Relaxed structures: RbCoBiCl6

Films of RbCoBiCl6 with (11-20) faces were cut to different thicknesses. Each has the bulk's composition, and bare surfaces. The in-plane lattice was held at the bulk's, and all atoms relaxed.

RbCoBiCl6 (P312), spin-polarized, relaxed in PBEsol:
{"group": "P312", "cell": {"a": 6.689, "c": 7.128}, "sites": [["Bi", "1f", "2/3", "1/3", 0.5], ["Cl", "6l", 0.2991, 0.0188, 0.301], ["Co", "1b", 0, 0, 0.5], ["Rb", "1c", "1/3", "2/3", 0]]}

RbCoBiCl6 (P312), spin-polarized, relaxed in r2SCAN:
{"group": "P312", "cell": {"a": 6.747, "c": 7.264}, "sites": [["Bi", "1f", "2/3", "1/3", 0.5], ["Cl", "6l", 0.3037, 0.0163, 0.3018], ["Co", "1b", 0, 0, 0.5], ["Rb", "1c", "1/3", "2/3", 0]]}

The (11-20) surface of RbCoBiCl6 (P312), 6.7 Å film, spin-polarized, relaxed in HSE06:
18
Lattice="7.3145 0 0 0 11.7651 0 0 0 19.1583" pbc="T T F"
Cl 2.151 2.146 5.433
Bi 2.62 1.901 7.825
Cl 4.855 11.658 7.802
Cl 3.717 4.441 8.04
Cl 1.408 11.196 8.198
Cl 3.649 8.046 8.365
Rb 0.784 6.293 8.538
Cl 0.408 2.908 8.636
Co 3.41 10.236 8.808
Co 3.905 4.354 10.35
Cl 6.906 8.79 10.522
Rb 6.53 0.41 10.62
Cl 3.665 2.164 10.793
Cl 5.907 5.313 10.96
Cl 3.597 10.324 11.119
Bi 4.694 7.783 11.333
Cl 2.46 5.775 11.356
Cl 5.164 8.029 13.726

The (11-20) surface of RbCoBiCl6 (P312), 6.7 Å film, spin-polarized, relaxed in PBEsol:
18
Lattice="7.1282 0 0 0 11.5859 0 0 0 19.1583" pbc="T T F"
Cl 2.092 2.154 5.45
Bi 2.571 1.87 7.848
Cl 4.732 11.439 7.813
Cl 3.659 4.423 8.067
Cl 1.368 10.997 8.2
Cl 3.542 7.94 8.432
Rb 0.748 6.156 8.563
Cl 0.35 2.861 8.699
Co 3.315 10.092 8.851
Co 3.813 4.299 10.307
Cl 6.778 8.654 10.46
Rb 6.381 0.363 10.595
Cl 3.586 2.147 10.726
Cl 5.76 5.204 10.958
Cl 3.469 10.216 11.092
Cl 2.396 5.646 11.345
Bi 4.557 7.662 11.31
Cl 5.037 7.946 13.708

The (11-20) surface of RbCoBiCl6 (P312), 6.7 Å film, spin-polarized, relaxed in r2SCAN:
18
Lattice="7.2622 0 0 0 11.6881 0 0 0 19.1583" pbc="T T F"
Cl 2.112 2.141 5.437
Bi 2.6 1.885 7.835
Cl 4.833 11.566 7.823
Cl 3.708 4.436 8.034
Cl 1.393 11.098 8.212
Cl 3.622 8.002 8.384
Rb 0.759 6.241 8.517
Cl 0.383 2.894 8.682
Co 3.387 10.177 8.838
Co 3.875 4.333 10.32
Cl 6.879 8.738 10.477
Rb 6.503 0.397 10.641
Cl 3.64 2.158 10.774
Cl 5.869 5.254 10.946
Cl 3.554 10.28 11.124
Cl 2.429 5.722 11.335
Bi 4.662 7.729 11.323
Cl 5.151 7.985 13.722

The (11-20) surface of RbCoBiCl6 (P312), 10.0 Å film, spin-polarized, relaxed in HSE06:
27
Lattice="7.3145 0 0 0 11.7651 0 0 0 22.5029" pbc="T T F"
Cl 3.55 8.415 6.277
Cl 2.133 3.827 6.721
Cl 2.105 0.06 6.848
Rb 0.796 6.882 7.525
Co 3.465 10.105 7.697
Bi 3.6 2.07 7.819
Cl 5.165 11.465 8.44
Cl 5.206 3.548 9.464
Cl 2.23 9.31 9.5
Cl 5.729 8.023 9.616
Cl 2.268 1.974 9.947
Cl 2.379 5.537 10.117
Co 3.657 3.823 11.251
Bi 3.657 7.605 11.251
Rb 0 10.853 11.251
Cl 4.935 5.537 12.386
Cl 5.047 1.974 12.556
Cl 1.586 8.023 12.887
Cl 2.108 3.548 13.039
Cl 5.084 9.31 13.003
Cl 2.149 11.465 14.063
Bi 3.714 2.07 14.684
Co 3.849 10.105 14.806
Rb 6.519 6.882 14.978
Cl 5.209 0.06 15.655
Cl 5.181 3.827 15.782
Cl 3.765 8.415 16.226

The (11-20) surface of RbCoBiCl6 (P312), 10.0 Å film, spin-polarized, relaxed in PBEsol:
27
Lattice="7.1282 0 0 0 11.5859 0 0 0 22.5029" pbc="T T F"
Cl 3.541 8.311 6.374
Cl 2.066 3.806 6.74
Cl 2.045 0.021 6.908
Rb 0.804 6.777 7.599
Co 3.368 9.959 7.758
Bi 3.539 2.048 7.862
Cl 5.051 11.279 8.448
Cl 5.132 3.468 9.537
Cl 2.171 9.172 9.49
Cl 5.663 7.962 9.673
Cl 2.213 1.952 10.003
Cl 2.328 5.39 10.117
Co 3.564 3.723 11.251
Bi 3.564 7.488 11.251
Rb 0 10.702 11.251
Cl 4.801 5.39 12.386
Cl 4.915 1.952 12.5
Cl 1.466 7.962 12.83
Cl 1.996 3.468 12.965
Cl 4.957 9.172 13.013
Cl 2.077 11.279 14.055
Bi 3.589 2.048 14.641
Co 3.76 9.959 14.745
Rb 6.324 6.777 14.904
Cl 5.084 0.021 15.595
Cl 5.062 3.806 15.763
Cl 3.587 8.311 16.129

The (11-20) surface of RbCoBiCl6 (P312), 10.0 Å film, spin-polarized, relaxed in r2SCAN:
27
Lattice="7.2622 0 0 0 11.6881 0 0 0 22.5029" pbc="T T F"
Cl 3.609 8.349 6.359
Cl 2.07 3.813 6.761
Cl 2.111 0.017 6.866
Rb 0.782 6.856 7.551
Bi 3.586 2.059 7.83
Co 3.465 10.029 7.759
Cl 5.139 11.396 8.502
Cl 5.198 3.518 9.495
Cl 2.201 9.258 9.513
Cl 5.716 8.009 9.633
Cl 2.258 1.939 9.97
Cl 2.355 5.471 10.108
Co 3.631 3.788 11.251
Bi 3.631 7.556 11.251
Rb 0 10.86 11.251
Cl 4.907 5.471 12.395
Cl 5.005 1.939 12.532
Cl 1.546 8.009 12.87
Cl 2.065 3.518 13.008
Cl 5.061 9.258 12.99
Cl 2.123 11.396 14.001
Bi 3.676 2.059 14.673
Co 3.797 10.029 14.744
Rb 6.48 6.856 14.952
Cl 5.151 0.017 15.637
Cl 5.192 3.813 15.742
Cl 3.654 8.349 16.144

The (11-20) surface of RbCoBiCl6 (P312), 13.4 Å film, spin-polarized, relaxed in HSE06:
36
Lattice="7.3145 0 0 0 11.7651 0 0 0 25.8475" pbc="T T F"
Cl 3.219 8.392 6.464
Cl 1.873 3.79 6.651
Cl 1.775 0.058 7.043
Bi 3.444 2.093 7.691
Rb 0.723 6.7 7.717
Co 3.194 10.133 7.822
Cl 5.031 11.473 8.177
Cl 5.168 3.69 9.071
Cl 5.815 8.168 9.664
Cl 2.262 9.438 9.833
Cl 2.322 2.052 9.922
Cl 2.593 5.646 10.171
Rb 7.04 11.39 10.866
Co 3.927 3.832 11.153
Bi 3.935 7.699 11.363
Cl 5.105 2.051 12.212
Cl 5.249 5.581 12.304
Cl 2.215 3.701 12.929
Cl 5.1 9.583 12.919
Cl 2.066 11.464 13.544
Cl 2.209 7.933 13.635
Bi 3.379 1.816 14.485
Co 3.388 9.714 14.695
Rb 0.275 5.507 14.982
Cl 4.722 11.528 15.677
Cl 4.993 7.934 15.925
Cl 5.052 3.555 16.015
Cl 1.499 2.285 16.183
Cl 2.146 9.572 16.776
Cl 2.284 5.59 17.67
Co 4.121 4.251 18.025
Rb 6.592 0.818 18.13
Bi 3.87 7.976 18.156
Cl 5.539 5.94 18.805
Cl 5.442 9.673 19.196
Cl 4.096 2.51 19.384

The (11-20) surface of RbCoBiCl6 (P312), 13.4 Å film, spin-polarized, relaxed in r2SCAN:
36
Lattice="7.2622 0 0 0 11.6881 0 0 0 25.8475" pbc="T T F"
Cl 3.3 8.342 6.551
Cl 1.8 3.773 6.767
Cl 1.765 0.02 7.135
Bi 3.441 2.082 7.741
Rb 0.724 6.715 7.761
Co 3.205 10.06 7.908
Cl 5.019 11.406 8.238
Cl 5.208 3.633 9.127
Cl 5.813 8.183 9.68
Cl 2.241 9.352 9.868
Cl 2.364 2.01 10.007
Cl 2.624 5.587 10.139
Rb 7.024 11.329 10.88
Co 3.931 3.789 11.174
Bi 3.927 7.64 11.374
Cl 5.106 2.024 12.255
Cl 5.268 5.513 12.31
Cl 2.226 3.734 12.927
Cl 5.036 9.578 12.92
Cl 1.994 11.357 13.537
Cl 2.156 7.868 13.593
Bi 3.335 1.796 14.473
Co 3.331 9.633 14.673
Rb 0.238 5.485 14.967
Cl 4.638 11.431 15.709
Cl 4.899 7.855 15.84
Cl 5.022 3.508 15.98
Cl 1.449 2.339 16.167
Cl 2.054 9.477 16.72
Cl 2.243 5.562 17.609
Co 4.057 4.216 17.94
Rb 6.539 0.871 18.087
Bi 3.821 7.926 18.107
Cl 5.497 5.864 18.712
Cl 5.462 9.617 19.081
Cl 3.962 2.498 19.297
